Relaxed structures: FeSb

In FeSb, every Sb atom was replaced by P or As. Each began in the structure of FeSb, and the atoms and the lattice relaxed within its symmetry.

FeSb (P63/mmc), spin-polarized, relaxed in LDA (Quantum ESPRESSO):
{"group": "P6_3/mmc", "cell": {"a": 3.908, "c": 4.921}, "sites": [["Fe", "2a", 0, 0, 0], ["Sb", "2d", "1/3", "2/3", 0.75]]}

FeSb (P63/mmc), spin-polarized, relaxed in r2SCAN (VASP) (doubtful):
{"group": "P6_3/mmc", "cell": {"a": 4.117, "c": 5.043}, "sites": [["Fe", "2a", 0, 0, 0], ["Sb", "2d", "1/3", "2/3", 0.75]]}

FeP (P63/mmc), unstable to distortion according to a learned potential, relaxed in PBEsol (VASP):
{"group": "P6_3/mmc", "cell": {"a": 3.271, "c": 4.979}, "sites": [["Fe", "2a", 0, 0, 0], ["P", "2d", "1/3", "2/3", 0.75]]}

FeP (P63/mmc), unstable to distortion according to a learned potential, relaxed in r2SCAN (VASP):
{"group": "P6_3/mmc", "cell": {"a": 3.291, "c": 5.001}, "sites": [["Fe", "2a", 0, 0, 0], ["P", "2d", "1/3", "2/3", 0.75]]}

FeP (P63/mmc), unstable to distortion according to a learned potential, relaxed in LDA (CP2K):
{"group": "P6_3/mmc", "cell": {"a": 3.251, "c": 4.944}, "sites": [["Fe", "2a", 0, 0, 0], ["P", "2d", "1/3", "2/3", 0.75]]}

FeAs (P63/mmc), spin-polarized, not the ground state, unstable to distortion according to a learned potential, relaxed in LDA (GPAW) (doubtful):
{"group": "P6_3/mmc", "cell": {"a": 3.458, "c": 5.016}, "sites": [["As", "2d", "1/3", "2/3", 0.75], ["Fe", "2a", 0, 0, 0]]}

FeAs (P63/mmc), spin-polarized, not the ground state, unstable to distortion according to a learned potential, relaxed in r2SCAN (VASP) (doubtful):
{"group": "P6_3/mmc", "cell": {"a": 3.743, "c": 5.031}, "sites": [["As", "2d", "1/3", "2/3", 0.75], ["Fe", "2a", 0, 0, 0]]}

FeAs (P63/mmc), held on the lattice of FeSb, spin-polarized, relaxed in PBEsol (VASP):
{"group": "P6_3/mmc", "cell": {"a": 3.95, "c": 4.947}, "sites": [["As", "2d", "1/3", "2/3", 0.75], ["Fe", "2a", 0, 0, 0]]}

FeAs (P63/mmc), held on the lattice of FeSb, spin-polarized, relaxed in r2SCAN (VASP) (doubtful):
{"group": "P6_3/mmc", "cell": {"a": 4.117, "c": 5.043}, "sites": [["As", "2d", "1/3", "2/3", 0.75], ["Fe", "2a", 0, 0, 0]]}

FeAs (P63/mmc), held on the lattice of FeSb, spin-polarized, relaxed in LDA (CP2K):
{"group": "P6_3/mmc", "cell": {"a": 3.952, "c": 4.919}, "sites": [["As", "2d", "1/3", "2/3", 0.75], ["Fe", "2a", 0, 0, 0]]}
